Relaxed structures: InSb

In a sheet of InSb, every In atom was replaced by Ga or Au. Each began in the structure of InSb, and the atoms and the in-plane lattice relaxed within its symmetry.

A sheet of InSb, unstable to distortion according to a learned potential, relaxed in PBE (VASP):
4
Lattice="4.6424 0 0 0 4.6424 0 0 0 16.6263" pbc="T T F"
Sb 0 2.321 6.432
In 0 0 8.313
In 2.321 2.321 8.313
Sb 2.321 0 10.194

A sheet of GaSb, unstable to distortion according to a learned potential, relaxed in PBE (VASP):
4
Lattice="4.2695 0 0 0 4.2695 0 0 0 16.4683" pbc="T T F"
Sb 0 2.135 6.435
Ga 0 0 8.234
Ga 2.135 2.135 8.234
Sb 2.135 0 10.034

A sheet of AuSb, unstable to distortion according to a learned potential, relaxed in PBE (VASP) (doubtful):
4
Lattice="4.7443 0 0 0 4.7443 0 0 0 16.8453" pbc="T T F"
Sb 0 2.372 7.062
Au 0 0 8.423
Au 2.372 2.372 8.423
Sb 2.372 0 9.784

A sheet of AuSb, held on the lattice of InSb, relaxed in PBE (VASP):
4
Lattice="4.6414 0 0 0 4.6414 0 0 0 16.6263" pbc="T T F"
Sb 0 2.321 6.877
Au 0 0 8.313
Au 2.321 2.321 8.313
Sb 2.321 0 9.75
